Relaxed structures: Cs2KRhCl6

In Cs2KRhCl6, one K atom in 4 was replaced by Ba or Tl. All runs used one cell of 40 atoms, in which the atoms and the lattice relaxed.

Ba substituting for K in Cs2KRhCl6 (Fm-3m), 1 in 4, spin-polarized, relaxed in r2SCAN:
{"group": "Pm-3m", "cell": {"a": 10.703}, "sites": [["Ba", "1a", 0, 0, 0], ["Cl", "6e", 0, 0, 0.2746], ["Cl", "6f", 0.2798, 0.5, 0.5], ["Cl", "12h", 0, 0.2215, 0.5], ["Cs", "8g", 0.2535, 0.2535, 0.2535], ["K", "3c", 0, 0.5, 0.5], ["Rh", "1b", 0.5, 0.5, 0.5], ["Rh", "3d", 0, 0, 0.5]]}

Ba substituting for K in Cs2KRhCl6 (Fm-3m), 1 in 4, spin-polarized, relaxed in PBEsol:
{"group": "Pm-3m", "cell": {"a": 10.564}, "sites": [["Ba", "1a", 0, 0, 0], ["Cl", "6e", 0, 0, 0.2751], ["Cl", "6f", 0.2795, 0.5, 0.5], ["Cl", "12h", 0, 0.2215, 0.5], ["Cs", "8g", 0.2539, 0.2539, 0.2539], ["K", "3c", 0, 0.5, 0.5], ["Rh", "1b", 0.5, 0.5, 0.5], ["Rh", "3d", 0, 0, 0.5]]}

Tl substituting for K in Cs2KRhCl6 (Fm-3m), 1 in 4, relaxed in r2SCAN:
{"group": "Pm-3m", "cell": {"a": 10.662}, "sites": [["Cl", "6e", 0, 0, 0.279], ["Cl", "6f", 0.2791, 0.5, 0.5], ["Cl", "12h", 0, 0.221, 0.5], ["Cs", "8g", 0.2499, 0.2499, 0.2499], ["K", "3c", 0, 0.5, 0.5], ["Rh", "1b", 0.5, 0.5, 0.5], ["Rh", "3d", 0, 0, 0.5], ["Tl", "1a", 0, 0, 0]]}

Tl substituting for K in Cs2KRhCl6 (Fm-3m), 1 in 4, relaxed in PBEsol:
{"group": "Pm-3m", "cell": {"a": 10.526}, "sites": [["Cl", "6e", 0, 0, 0.2784], ["Cl", "6f", 0.2789, 0.5, 0.5], ["Cl", "12h", 0, 0.2211, 0.5], ["Cs", "8g", 0.2499, 0.2499, 0.2499], ["K", "3c", 0, 0.5, 0.5], ["Rh", "1b", 0.5, 0.5, 0.5], ["Rh", "3d", 0, 0, 0.5], ["Tl", "1a", 0, 0, 0]]}
